Crystal record: Sr5Mg4Zn (P4/mmm)

The starting structure is a calculated one from the Alexandria database (agm003645258).

Our DFT code relaxed the cell in PBEsol, with our DFT code's soft PAW datasets, plane waves to 420 eV, Gaussian smearing of 0.1 eV. That geometry also served for the hybrid HSE06 (our DFT code). A copy was also relaxed with the machine-learned potential MACE-MPA-0.

Computing times, on virtual CPUs of a shared Intel Xeon server
Method | k-points | One run
PBEsol (our DFT code) | 7×7×2 | 55 s on 1 CPU
r2SCAN (VASP) | 7×7×2 | not given
HSE06 (our DFT code) | 7×7×2 | 71 s on 6 CPUs
MACE-MPA-0 | n/a | under 1 s on 1 CPU
One run is the wall time to compute the 10-atom cell from scratch, at fixed geometry with those k-points, plus any analysis of its bands, orbitals and charges, which differs between methods.

HSE06 tends to make a metal's bands too wide and its moments too large, so a GGA is often nearer to measurement. The density of states is a broadened average over interpolated bands, and can be 20% or more from the value at the Fermi level itself.

The crystal is tetragonal (P4/mmm). Its primitive cell in fractional coordinates:
a, b, c = 4.061, 4.061, 20.475 Å; α, β, γ = 90°, 90°, 90°
Mg 0.5 0.5 0.1027
Mg 0.5 0.5 0.8973
Mg 0.5 0.5 0.3074
Mg 0.5 0.5 0.6926
Zn 0.5 0.5 0.5
Sr 0 0 0
Sr 0 0 0.2051
Sr 0 0 0.7949
Sr 0 0 0.4112
Sr 0 0 0.5888

At 0 K, PBEsol finds no imaginary vibration at the zone centre.

Formation energy (eV/atom): PBEsol gives −0.071, MACE-MPA-0 gives −0.076
Volume per atom (Å³): PBEsol gives 33.76, MACE-MPA-0 gives 35.29
Bulk modulus (GPa): PBEsol gives 22, MACE-MPA-0 gives 22
Density of states at E_F (states/eV per atom): PBEsol gives 0.82, HSE06 gives 0.71
Shear modulus (GPa): PBEsol gives 14, MACE-MPA-0 gives 15
Debye temperature from elasticity (K): PBEsol gives 222, MACE-MPA-0 gives 229
Highest phonon at Γ (cm⁻¹): PBEsol gives 174, MACE-MPA-0 gives 160

It has no band gap in PBEsol. It has none in HSE06 either.